Relaxed structures: Sc3TiIr4

Films of Sc3TiIr4 with (110) faces were cut to different thicknesses. Each has the bulk's composition, and bare surfaces. The in-plane lattice was held at the bulk's, and all atoms relaxed.

Sc3TiIr4 (P4/mmm), relaxed in r2SCAN:
{"group": "P4/mmm", "cell": {"a": 3.109, "c": 13.423}, "sites": [["Ir", "2h", 0.5, 0.5, 0.1277], ["Ir", "2h", 0.5, 0.5, 0.3874], ["Sc", "1a", 0, 0, 0], ["Sc", "2g", 0, 0, 0.2506], ["Ti", "1b", 0, 0, 0.5]]}

Sc3TiIr4 (P4/mmm), relaxed in PBEsol:
{"group": "P4/mmm", "cell": {"a": 3.093, "c": 13.256}, "sites": [["Ir", "2h", 0.5, 0.5, 0.1274], ["Ir", "2h", 0.5, 0.5, 0.3857], ["Sc", "1a", 0, 0, 0], ["Sc", "2g", 0, 0, 0.2512], ["Ti", "1b", 0, 0, 0.5]]}

The (110) surface of Sc3TiIr4 (P4/mmm), 4.4 Å film, relaxed in r2SCAN:
16
Lattice="13.4026 0 0 0 4.4005 0 0 0 15.1873" pbc="T T F"
Sc 0 2.2 6.411
Sc 3.379 2.2 6.409
Sc 10.023 2.2 6.409
Ti 6.701 2.2 6.508
Ir 1.722 0 6.655
Ir 5.212 0 6.666
Ir 8.191 0 6.666
Ir 11.681 0 6.655
Ir 1.722 2.2 8.533
Ir 5.212 2.2 8.521
Ir 8.191 2.2 8.521
Ir 11.681 2.2 8.533
Ti 6.701 0 8.679
Sc 0 0 8.776
Sc 3.379 0 8.779
Sc 10.023 0 8.779

The (110) surface of Sc3TiIr4 (P4/mmm), 4.4 Å film, relaxed in PBEsol:
16
Lattice="13.2557 0 0 0 4.3743 0 0 0 15.1873" pbc="T T F"
Sc 0 2.187 6.41
Sc 3.342 2.187 6.405
Sc 9.914 2.187 6.405
Ti 6.628 2.187 6.51
Ir 1.703 0 6.67
Ir 5.141 0 6.675
Ir 8.115 0 6.675
Ir 11.553 0 6.67
Ir 1.703 2.187 8.517
Ir 5.141 2.187 8.512
Ir 8.115 2.187 8.512
Ir 11.553 2.187 8.517
Ti 6.628 0 8.677
Sc 0 0 8.777
Sc 3.342 0 8.782
Sc 9.914 0 8.782

The (110) surface of Sc3TiIr4 (P4/mmm), 6.6 Å film, relaxed in r2SCAN:
24
Lattice="13.4026 0 0 0 4.4005 0 0 0 17.3746" pbc="T T F"
Sc 3.41 2.2 6.332
Sc 9.993 2.2 6.332
Sc 0 2.2 6.36
Ti 6.701 2.2 6.538
Ir 1.713 0 6.587
Ir 5.215 0 6.641
Ir 8.188 0 6.641
Ir 11.689 0 6.587
Sc 0 0 8.687
Sc 3.364 0 8.687
Ti 6.701 0 8.687
Sc 10.038 0 8.687
Ir 1.722 2.2 8.687
Ir 5.151 2.2 8.687
Ir 8.251 2.2 8.687
Ir 11.681 2.2 8.687
Ir 5.215 0 10.734
Ir 8.188 0 10.734
Ir 1.713 0 10.788
Ir 11.689 0 10.788
Ti 6.701 2.2 10.836
Sc 0 2.2 11.015
Sc 3.41 2.2 11.043
Sc 9.993 2.2 11.043

The (110) surface of Sc3TiIr4 (P4/mmm), 6.6 Å film, relaxed in PBEsol:
24
Lattice="13.2557 0 0 0 4.3743 0 0 0 17.3746" pbc="T T F"
Sc 3.368 2.187 6.342
Sc 9.888 2.187 6.342
Sc 0 2.187 6.372
Ti 6.628 2.187 6.548
Ir 1.693 0 6.601
Ir 11.563 0 6.601
Ir 5.146 0 6.651
Ir 8.11 0 6.651
Sc 0 0 8.687
Sc 3.327 0 8.687
Ti 6.628 0 8.687
Sc 9.929 0 8.687
Ir 1.703 2.187 8.687
Ir 5.087 2.187 8.687
Ir 8.168 2.187 8.687
Ir 11.553 2.187 8.687
Ir 5.146 0 10.724
Ir 8.11 0 10.724
Ir 1.693 0 10.773
Ir 11.563 0 10.773
Ti 6.628 2.187 10.827
Sc 0 2.187 11.003
Sc 3.368 2.187 11.033
Sc 9.888 2.187 11.033

The (110) surface of Sc3TiIr4 (P4/mmm), 8.7 Å film, relaxed in r2SCAN:
32
Lattice="13.4026 0 0 0 4.4005 0 0 0 19.562" pbc="T T F"
Sc 0 2.2 6.31
Sc 3.422 2.2 6.307
Sc 9.981 2.2 6.307
Ti 6.701 2.2 6.509
Ir 1.718 0 6.573
Ir 11.684 0 6.573
Ir 5.22 0 6.668
Ir 8.183 0 6.668
Sc 0 0 8.645
Sc 3.351 0 8.649
Sc 10.051 0 8.649
Ir 1.699 2.2 8.639
Ir 11.704 2.2 8.639
Ti 6.701 0 8.689
Ir 5.161 2.2 8.687
Ir 8.242 2.2 8.687
Ir 1.699 0 10.923
Ir 5.161 0 10.875
Ir 8.242 0 10.875
Ir 11.704 0 10.923
Sc 0 2.2 10.917
Sc 3.351 2.2 10.913
Ti 6.701 2.2 10.873
Sc 10.051 2.2 10.913
Ir 5.22 2.2 12.894
Ir 8.183 2.2 12.894
Ir 1.718 2.2 12.989
Ir 11.684 2.2 12.989
Ti 6.701 0 13.053
Sc 0 0 13.252
Sc 3.422 0 13.255
Sc 9.981 0 13.255

The (110) surface of Sc3TiIr4 (P4/mmm), 8.7 Å film, relaxed in PBEsol:
32
Lattice="13.2557 0 0 0 4.3743 0 0 0 19.562" pbc="T T F"
Sc 0 2.187 6.324
Sc 3.377 2.187 6.323
Sc 9.879 2.187 6.323
Ti 6.628 2.187 6.526
Ir 1.697 0 6.593
Ir 11.558 0 6.593
Ir 5.152 0 6.683
Ir 8.104 0 6.683
Ir 1.679 2.187 8.64
Ir 11.576 2.187 8.64
Sc 0 0 8.654
Sc 3.312 0 8.658
Ti 6.628 0 8.697
Sc 9.943 0 8.658
Ir 5.096 2.187 8.688
Ir 8.16 2.187 8.688
Ir 1.679 0 10.922
Ir 5.096 0 10.874
Ir 8.16 0 10.874
Ir 11.576 0 10.922
Sc 0 2.187 10.908
Sc 3.312 2.187 10.904
Ti 6.628 2.187 10.865
Sc 9.943 2.187 10.904
Ir 5.152 2.187 12.879
Ir 8.104 2.187 12.879
Ti 6.628 0 13.036
Ir 1.697 2.187 12.969
Ir 11.558 2.187 12.969
Sc 0 0 13.238
Sc 3.377 0 13.239
Sc 9.879 0 13.239

The (110) surface of Sc3TiIr4 (P4/mmm), 10.9 Å film, relaxed in r2SCAN:
40
Lattice="13.4026 0 0 0 4.4005 0 0 0 21.7493" pbc="T T F"
Sc 0 2.2 6.292
Sc 3.45 2.2 6.288
Sc 9.952 2.2 6.288
Ti 6.701 2.2 6.497
Ir 1.733 0 6.57
Ir 11.67 0 6.57
Ir 5.223 0 6.676
Ir 8.18 0 6.676
Sc 0 0 8.609
Sc 3.366 0 8.633
Sc 10.036 0 8.633
Ir 1.705 2.2 8.631
Ir 11.697 2.2 8.631
Ti 6.701 0 8.69
Ir 5.173 2.2 8.723
Ir 8.23 2.2 8.723
Ir 1.685 0 10.875
Ir 5.157 0 10.875
Ir 8.246 0 10.875
Ir 11.718 0 10.875
Sc 0 2.2 10.875
Sc 3.341 2.2 10.875
Ti 6.701 2.2 10.875
Sc 10.061 2.2 10.875
Ir 5.173 2.2 13.026
Ir 8.23 2.2 13.026
Sc 0 0 13.14
Sc 3.366 0 13.116
Ti 6.701 0 13.06
Sc 10.036 0 13.116
Ir 1.705 2.2 13.118
Ir 11.697 2.2 13.118
Ir 5.223 0 15.073
Ir 8.18 0 15.073
Ir 1.733 0 15.179
Ir 11.67 0 15.179
Ti 6.701 2.2 15.253
Sc 0 2.2 15.457
Sc 3.45 2.2 15.461
Sc 9.952 2.2 15.461

The (110) surface of Sc3TiIr4 (P4/mmm), 10.9 Å film, relaxed in PBEsol:
40
Lattice="13.2557 0 0 0 4.3743 0 0 0 21.7493" pbc="T T F"
Sc 0 2.187 6.311
Sc 3.401 2.187 6.307
Sc 9.854 2.187 6.307
Ti 6.628 2.187 6.521
Ir 1.711 0 6.595
Ir 11.545 0 6.595
Ir 5.154 0 6.695
Ir 8.101 0 6.695
Sc 0 0 8.624
Sc 3.327 0 8.648
Sc 9.928 0 8.648
Ir 1.685 2.187 8.64
Ir 11.571 2.187 8.64
Ti 6.628 0 8.702
Ir 5.106 2.187 8.729
Ir 8.149 2.187 8.729
Ir 1.665 0 10.875
Ir 5.094 0 10.875
Ir 8.162 0 10.875
Ir 11.591 0 10.875
Sc 0 2.187 10.875
Sc 3.303 2.187 10.875
Ti 6.628 2.187 10.875
Sc 9.953 2.187 10.875
Ti 6.628 0 13.047
Ir 5.106 2.187 13.02
Ir 8.149 2.187 13.02
Sc 0 0 13.125
Sc 3.327 0 13.101
Sc 9.928 0 13.101
Ir 1.685 2.187 13.109
Ir 11.571 2.187 13.109
Ir 5.154 0 15.054
Ir 8.101 0 15.054
Ir 1.711 0 15.154
Ir 11.545 0 15.154
Ti 6.628 2.187 15.228
Sc 0 2.187 15.439
Sc 3.401 2.187 15.442
Sc 9.854 2.187 15.442
